Relaxed structures: Fe3Co2Ni

Films of Fe3Co2Ni with (100) faces were cut to different thicknesses. Each has the bulk's composition, and bare surfaces. Indices refer to the conventional cell of the ordered crystal (Cmmm). On the cubic axes of the simpler crystal in which Co and Ni aren't told apart, (100) is of the type {110}. The in-plane lattice was held at the bulk's, and all atoms relaxed.

Fe3Co2Ni (Cmmm), spin-polarized, relaxed in PBEsol (GPAW):
{"group": "Cmmm", "cell": {"a": 3.82, "b": 11.47, "c": 3.039}, "sites": [["Co", "4j", 0, 0.1644, 0.5], ["Fe", "2a", 0, 0, 0], ["Fe", "4i", 0, 0.3327, 0], ["Ni", "2c", 0, 0.5, 0.5]]}

The (100) surface of Fe3Co2Ni (Cmmm), 3.8 Å film, spin-polarized, relaxed in PBEsol (GPAW):
12
Lattice="3.037 0 0 0 11.4612 0 0 0 14.9042" pbc="T T F"
Fe 0 5.731 6.441
Fe 0 1.926 6.467
Fe 0 9.535 6.467
Ni 1.518 0 6.605
Co 1.518 3.839 6.611
Co 1.518 7.622 6.611
Co 1.518 1.892 8.293
Ni 1.518 5.731 8.299
Co 1.518 9.569 8.293
Fe 0 3.805 8.438
Fe 0 7.656 8.438
Fe 0 0 8.463

The (100) surface of Fe3Co2Ni (Cmmm), 5.7 Å film, spin-polarized, relaxed in PBEsol (GPAW):
18
Lattice="3.037 0 0 0 11.4612 0 0 0 16.8084" pbc="T T F"
Fe 0 1.943 6.459
Fe 0 5.731 6.45
Fe 0 9.518 6.459
Ni 1.518 0 6.576
Co 1.518 3.837 6.568
Co 1.518 7.625 6.568
Fe 0 0 8.404
Co 1.518 1.902 8.404
Fe 0 3.818 8.404
Ni 1.518 5.731 8.404
Fe 0 7.643 8.404
Co 1.518 9.559 8.404
Ni 1.518 0 10.233
Co 1.518 3.837 10.24
Co 1.518 7.625 10.24
Fe 0 1.943 10.349
Fe 0 9.518 10.349
Fe 0 5.731 10.358

The (100) surface of Fe3Co2Ni (Cmmm), 7.6 Å film, spin-polarized, relaxed in PBEsol (GPAW):
24
Lattice="3.037 0 0 0 11.4612 0 0 0 18.7127" pbc="T T F"
Fe 0 5.731 6.408
Fe 0 1.936 6.456
Fe 0 9.525 6.456
Ni 1.518 0 6.584
Co 1.518 3.842 6.582
Co 1.518 7.619 6.582
Fe 0 0 8.415
Co 1.518 1.894 8.389
Fe 0 3.816 8.394
Ni 1.518 5.731 8.375
Fe 0 7.646 8.394
Co 1.518 9.567 8.389
Ni 1.518 0 10.337
Fe 0 1.915 10.319
Co 1.518 3.836 10.324
Fe 0 5.731 10.298
Co 1.518 7.625 10.324
Fe 0 9.546 10.319
Co 1.518 1.888 12.131
Ni 1.518 5.731 12.129
Co 1.518 9.573 12.131
Fe 0 0 12.304
Fe 0 3.794 12.257
Fe 0 7.667 12.257
